Relaxed structures: Ta2Nb2CN3

Films of Ta2Nb2CN3 with (11-20) faces were cut to different thicknesses. Each has the bulk's composition, and bare surfaces. The in-plane lattice was held at the bulk's, and all atoms relaxed.

Ta2Nb2CN3 (P3m1), relaxed in PBE (VASP):
{"group": "P3m1", "cell": {"a": 2.98, "c": 11.527}, "sites": [["C", "1b", "1/3", "2/3", 0.7497], ["N", "1b", "1/3", "2/3", 0.0036], ["N", "1b", "1/3", "2/3", 0.2493], ["N", "1b", "1/3", "2/3", 0.4976], ["Nb", "1c", "2/3", "1/3", 0.3749], ["Nb", "1c", "2/3", "1/3", 0.8735], ["Ta", "1c", "2/3", "1/3", 0.1249], ["Ta", "1c", "2/3", "1/3", 0.6265]]}

The (11-20) surface of Ta2Nb2CN3 (P3m1), 4.5 Å film, relaxed in PBE (VASP):
24
Lattice="11.5268 0 0 0 5.1622 0 0 0 15.98" pbc="T T F"
N 8.648 0.735 6.648
C 2.878 0.796 6.628
Nb 1.442 4.439 6.57
Nb 7.213 4.357 6.59
Ta 10.071 4.444 6.61
Ta 4.331 4.477 6.601
N 5.811 0.728 6.662
N 11.479 0.746 6.657
Nb 1.438 1.714 7.99
Ta 4.327 1.712 7.99
Nb 7.217 1.679 7.99
Ta 10.073 1.692 7.99
N 5.811 3.397 7.99
N 8.654 3.391 7.99
N 11.471 3.426 7.99
C 2.875 3.495 7.99
N 5.811 0.728 9.318
N 8.648 0.735 9.332
N 11.479 0.746 9.323
C 2.878 0.796 9.352
Nb 1.442 4.439 9.41
Nb 7.213 4.357 9.39
Ta 10.071 4.444 9.37
Ta 4.331 4.477 9.379

The (11-20) surface of Ta2Nb2CN3 (P3m1), 6.0 Å film, relaxed in PBE (VASP):
32
Lattice="11.5268 0 0 0 5.1622 0 0 0 17.47" pbc="T T F"
C 2.875 0.766 6.647
Nb 1.447 4.441 6.57
Nb 7.213 4.404 6.617
Ta 10.083 4.436 6.647
Ta 4.324 4.464 6.603
N 5.795 0.722 6.701
N 8.648 0.723 6.689
N 11.493 0.726 6.699
N 5.799 3.429 7.946
N 11.478 3.43 7.94
C 2.883 3.471 7.939
Nb 1.445 1.728 7.976
Ta 4.318 1.731 7.97
Nb 7.21 1.702 7.98
Ta 10.077 1.712 7.969
N 8.651 3.413 7.953
N 5.799 0.848 9.524
N 8.651 0.832 9.517
N 11.478 0.849 9.53
C 2.883 0.89 9.531
Nb 1.445 4.309 9.494
Ta 4.318 4.312 9.5
Nb 7.21 4.283 9.49
Ta 10.077 4.293 9.501
Ta 10.083 1.855 10.823
C 2.875 3.347 10.823
N 5.795 3.303 10.769
N 8.648 3.304 10.781
N 11.493 3.307 10.771
Nb 7.213 1.823 10.853
Nb 1.447 1.86 10.9
Ta 4.324 1.883 10.867

The (11-20) surface of Ta2Nb2CN3 (P3m1), 7.5 Å film, relaxed in PBE (VASP):
40
Lattice="11.5268 0 0 0 5.1622 0 0 0 18.96" pbc="T T F"
C 2.875 0.758 6.627
Nb 1.438 4.443 6.568
Nb 7.217 4.395 6.621
Ta 10.078 4.424 6.636
Ta 4.329 4.465 6.595
N 5.808 0.717 6.706
N 8.652 0.717 6.704
N 11.477 0.721 6.699
C 2.886 3.457 7.919
Nb 1.446 1.728 7.98
Ta 4.318 1.722 7.979
Nb 7.211 1.712 7.996
Ta 10.08 1.715 7.991
N 5.795 3.427 7.976
N 8.653 3.414 7.978
N 11.479 3.432 7.968
C 2.886 0.901 9.48
N 5.792 0.884 9.48
N 8.655 0.879 9.48
N 11.482 0.885 9.48
Nb 1.442 4.307 9.48
Ta 4.324 4.309 9.48
Nb 7.209 4.291 9.48
Ta 10.08 4.295 9.48
Nb 1.446 1.728 10.98
Ta 4.318 1.722 10.981
Nb 7.211 1.712 10.964
Ta 10.08 1.715 10.969
N 5.795 3.427 10.984
N 8.653 3.414 10.982
N 11.479 3.432 10.992
C 2.886 3.457 11.041
N 5.808 0.717 12.254
N 8.652 0.717 12.256
N 11.477 0.721 12.261
C 2.875 0.758 12.333
Nb 7.217 4.395 12.339
Ta 10.078 4.424 12.324
Nb 1.438 4.443 12.392
Ta 4.329 4.465 12.365
